Orthorhombic Ba2Mg2AlGa5 from first principles

Ba2Mg2AlGa5 was derived from BaMgGa3 (I-4m2) by replacing 16.7% of the Ga by Al in an ordered pattern.

The geometry is from r2SCAN (500 eV cutoff) under symmetry constraints. Values from PBEsol and the machine-learned potential MACE-MPA-0 follow a separate relaxation.

Computing times, on virtual CPUs of a shared AMD EPYC server
Method | k-points | One run
r2SCAN | 6×6×6 | 2.2 min on 1 CPU
PBEsol | 6×6×6 | 94 s on 1 CPU
r2SCAN+D3(BJ)-ATM | 6×6×6 | 72 s on 1 CPU
HSE06 | 6×6×6 | 72 s on 8 CPUs
MACE-MPA-0 | n/a | under 1 s on 1 CPU
One run is the wall time to compute the 10-atom cell from scratch, at fixed geometry with those k-points, plus any analysis of its bands, orbitals and charges, which differs between methods.

The density of states is a broadened average over interpolated bands, and can be 20% or more from the value at the Fermi level itself.

The crystal is orthorhombic (C222). Its primitive cell in extended XYZ format, in Å:
10
Lattice="-4.5437 4.5437 0 -4.5413 -4.5413 0 2.2707 2.2707 5.7591" pbc="T T T"
Mg -2.272 4.543 2.88
Mg -2.271 0.001 2.88
Al -4.543 2.272 2.88
Ga -0.001 2.271 2.88
Ga -4.543 4.534 4.44
Ga -4.544 0.011 4.44
Ga -2.281 2.273 1.319
Ga -6.805 2.272 1.319
Ba -0.013 0.013 0
Ba -4.529 -0.012 0

Property | Method and value
Formation energy (eV/atom) | r2SCAN gives −0.439, PBEsol gives −0.404, MACE-MPA-0 gives −0.383
Volume per atom (Å³) | r2SCAN gives 23.77, PBEsol gives 23.09, MACE-MPA-0 gives 24.37
Bulk modulus (GPa) | PBEsol gives 49, MACE-MPA-0 gives 43
Density of states within 0.4 eV of E_F (states/eV per atom) | r2SCAN gives 0.33, PBEsol gives 0.37
Shear modulus (GPa) | PBEsol gives 35, MACE-MPA-0 gives 27
Debye temperature from elasticity (K) | PBEsol gives 304, MACE-MPA-0 gives 273

It has no band gap in r2SCAN, and the states at the Fermi level are mainly Ga p. It has none in HSE06 either.

At 0 K, r2SCAN finds no imaginary vibration at the zone centre. Its r2SCAN energy of mixing from BaMgGa3 and BaMgAl3 in the I-4m2 structure is −24 meV/atom.